Crystal record: Co3Ni (Imm2)

Co3Ni was modelled from Co3Pd (Imm2; itself made from Co by substitution) by replacing Pd by Ni.

Structure relaxed by PBEsol in the program VASP. Also run on that structure: r2SCAN+rVV10 (VASP). Relaxed separately: the machine-learned potential SevenNet-l3i5.

Computing times, on virtual CPUs of a shared Intel Xeon server
Method | k-points | One run
PBEsol (VASP) | 13×13×13 | 2.6 min on 4 CPUs
r2SCAN+rVV10 (VASP) | 13×13×13 | 6.4 min on 4 CPUs
SevenNet-l3i5 | n/a | under 1 s on 1 CPU
One run is the wall time to compute the 4-atom cell from scratch, at fixed geometry with those k-points, plus any analysis of its bands, orbitals and charges, which differs between methods.

The density of states is a broadened average over interpolated bands, and can be 20% or more from the value at the Fermi level itself. The spins were started parallel, and another order may lie lower. The k-mesh alone can make changes of about 3% in the density of states, so its trend here is hardly resolved.

data_Co3Ni
_symmetry_space_group_name_H-M 'Imm2'
_symmetry_Int_Tables_number 44
_cell_length_a 2.447
_cell_length_b 7.932
_cell_length_c 4.264
_cell_angle_alpha 90
_cell_angle_beta 90
_cell_angle_gamma 90
loop_
_atom_site_label
_atom_site_fract_x
_atom_site_fract_y
_atom_site_fract_z
Co1 0 0.2508 0.6662
Co2 0 0 0.3341
Ni1 0 0.5 0.3334

Property | PBEsol | SevenNet-l3i5 | r2SCAN+rVV10
Formation energy (eV/atom) | −0.003 | −0.028 | n/a
Spin moment per atom (μB) | 1.37 | n/a | 1.51
Volume per atom (Å³) | 10.35 | 10.71 | n/a
Bulk modulus (GPa) | n/a | 154 | n/a
Density of states within 0.4 eV of E_F (states/eV per atom) | 0.99 | n/a | 0.81

It has no band gap in PBEsol, and the states at the Fermi level are mainly Co d.

A sample of this composition has been made, with a cell that fits Fm-3m (Evdokimenko et al., 2022).

At 0 K, SevenNet-l3i5 finds no imaginary vibration in a supercell of 64 atoms.